Relaxed structures: Ca2HfBiO6

A uniaxial stress strained Ca2HfBiO6 along [1-100]. Positive strain is tensile. The atoms and the rest of the lattice relaxed, so that the only stress is the imposed one.

Ca2HfBiO6 (R3), +1% uniaxial strain along [1-100], relaxed in r2SCAN (VASP):
10
Lattice="-1.674 2.8642 -4.8812 3.3495 0.0023 -4.8803 -1.674 -2.8595 -4.8784" pbc="T T T"
Bi 0.006 0.007 -11.429
O -1.98 -1.096 -8.041
O 1.964 -1.128 -8.04
O 0.018 2.253 -8.044
Ca -0.004 -0.001 -7.383
O 0.182 -1.605 -5.524
O -1.489 0.641 -5.528
O 1.31 0.955 -5.527
Hf 0.005 0.001 -4.144
Ca -0.005 0.004 -0.027

Ca2HfBiO6 (R3), +1% uniaxial strain along [1-100], relaxed in PBEsol (VASP):
10
Lattice="-1.6668 2.8519 -4.8704 3.3356 0.0022 -4.8698 -1.6667 -2.8474 -4.8678" pbc="T T T"
Bi 0.006 0.007 -11.402
O -1.964 -1.081 -8.028
O 1.942 -1.122 -8.026
O 0.024 2.232 -8.03
Ca -0.004 -0.001 -7.358
O 0.164 -1.597 -5.517
O -1.472 0.652 -5.52
O 1.313 0.935 -5.519
Hf 0.005 0.001 -4.134
Ca -0.005 0.004 -0.016

Ca2HfBiO6 (R3), +2% uniaxial strain along [1-100], relaxed in r2SCAN (VASP):
10
Lattice="-1.6901 2.8566 -4.866 3.3833 0.0045 -4.8644 -1.6899 -2.8471 -4.8606" pbc="T T T"
Bi 0.012 0.015 -11.39
O -2.002 -1.084 -8.011
O 1.987 -1.114 -8.009
O 0.017 2.255 -8.017
Ca -0.007 -0.003 -7.364
O 0.184 -1.604 -5.503
O -1.497 0.635 -5.511
O 1.321 0.952 -5.507
Hf 0.009 0.001 -4.129
Ca -0.01 0.008 -0.035

Ca2HfBiO6 (R3), +2% uniaxial strain along [1-100], relaxed in PBEsol (VASP):
10
Lattice="-1.6826 2.844 -4.8553 3.3693 0.0043 -4.8542 -1.6824 -2.8351 -4.8501" pbc="T T T"
Bi 0.013 0.014 -11.363
O -1.986 -1.068 -7.998
O 1.966 -1.109 -7.996
O 0.024 2.233 -8.003
Ca -0.007 -0.003 -7.338
O 0.166 -1.596 -5.496
O -1.481 0.646 -5.502
O 1.323 0.932 -5.5
Ca 3.36 0.012 -4.877
Hf 0.009 0.001 -4.119

Ca2HfBiO6 (R3), +3% uniaxial strain along [1-100], relaxed in r2SCAN (VASP):
10
Lattice="-1.7062 2.8486 -4.8519 3.417 0.0067 -4.8496 -1.7057 -2.8345 -4.8438" pbc="T T T"
Bi 0.019 0.022 -11.353
O -2.023 -1.072 -7.983
O 2.011 -1.101 -7.981
O 0.017 2.256 -7.992
Ca -0.011 -0.005 -7.345
O 0.186 -1.602 -5.484
O -1.506 0.629 -5.494
O 1.331 0.949 -5.488
Hf 0.014 0.002 -4.114
Ca -0.014 0.012 -0.042

Ca2HfBiO6 (R3), +3% uniaxial strain along [1-100], relaxed in PBEsol (VASP):
10
Lattice="-1.6984 2.8356 -4.8412 3.4031 0.0062 -4.8398 -1.6981 -2.8226 -4.8337" pbc="T T T"
Bi 0.02 0.021 -11.327
O -2.007 -1.056 -7.97
O 1.989 -1.096 -7.969
O 0.024 2.234 -7.978
Ca -0.011 -0.005 -7.319
O 0.168 -1.596 -5.477
O -1.489 0.64 -5.486
O 1.334 0.928 -5.482
Ca 3.389 0.017 -4.869
Hf 0.014 0.001 -4.105

Ca2HfBiO6 (R3), +3% uniaxial strain along [1-100], other dimensions held, relaxed in r2SCAN (VASP):
10
Lattice="-1.7077 2.8716 -4.8979 3.4153 0 -4.8979 -1.7077 -2.8716 -4.8979" pbc="T T T"
Bi 0.011 0.005 -11.471
O -2.026 -1.107 -8.073
O 2.012 -1.13 -8.072
O 0.009 2.268 -8.076
Ca -0.011 -0.01 -7.407
O 0.192 -1.616 -5.542
O -1.513 0.627 -5.549
O 1.326 0.957 -5.544
Hf 0.01 -0.003 -4.16
Ca -0.01 0.008 -0.027

Ca2HfBiO6 (R3), +3% uniaxial strain along [1-100], other dimensions held, relaxed in PBEsol (VASP):
10
Lattice="-1.7005 2.8595 -4.8866 3.4009 0 -4.8866 -1.7005 -2.8595 -4.8866" pbc="T T T"
Bi 0.011 0.005 -11.444
O -2.011 -1.091 -8.058
O 1.991 -1.124 -8.057
O 0.015 2.248 -8.06
Ca -0.012 -0.009 -7.38
O 0.175 -1.609 -5.534
O -1.497 0.638 -5.54
O 1.328 0.937 -5.536
Ca 3.391 0.007 -4.903
Hf 0.01 -0.003 -4.15
